Computed properties of LaAg2BiS4 (P2/m)

The starting structure is a calculated one from the Alexandria database (agm004788358).

Structure relaxed by r2SCAN in the program VASP. Also run on that structure: the hybrid HSE06 (VASP). Relaxed separately: PBEsol (VASP).

Computing times, on virtual CPUs of a shared Intel Xeon server
Method | k-points | One run
r2SCAN (VASP) | 7×10×6 | not given
r2SCAN (GPAW) | 7×10×6 | 11 min on 8 CPUs
PBEsol (VASP) | 7×10×6 | not given
HLE17 (VASP) | 7×10×6 | not given
HSE06 (VASP) | 4×6×4 | not given
One run is the wall time to compute the 8-atom cell from scratch, at fixed geometry with those k-points, plus any analysis of its bands, orbitals and charges, which differs between methods.

A machine-learned potential finds that this structure, once disturbed, distorts and gains at least 34 meV per atom. Spin-orbit coupling is left out of the properties listed below, though the crystal holds Bi. The formation energy's elemental references include the S8 molecule.

The crystal is monoclinic (P2/m). Its primitive cell in fractional coordinates:
a, b, c = 6.641, 4.135, 7.186 Å; α, β, γ = 90°, 112.3°, 90°
S 0.2465 0 0.7391
S 0.7535 0 0.2609
S 0.2411 0.5 0.2471
S 0.7589 0.5 0.7529
Ag 0 0 0
Ag 0 0.5 0.5
La 0.5 0.5 0
Bi 0.5 0 0.5

La has 6 S at 2.87 to 2.90 Å; Ag has 6 S at 2.79 to 2.92 Å; Bi has 6 S at 2.83 to 2.86 Å.

Band gap (eV): r2SCAN gives 0.97, HSE06 gives 1.34, PBEsol gives 0.54
Formation energy (eV/atom): r2SCAN gives −0.932, PBEsol gives −0.794
Volume per atom (Å³): r2SCAN gives 22.82, PBEsol gives 21.65
Harmonic-mean electron mass (m_e): r2SCAN gives 0.331

In r2SCAN the gap is indirect; the valence edge is mainly S p and Ag d; the conduction edge is mainly Bi p and Ag s.

At 0 K, the machine-learned potential MACE-MPA-0 finds it unstable, with imaginary vibration in a supercell of 32 atoms (down to 72i cm⁻¹).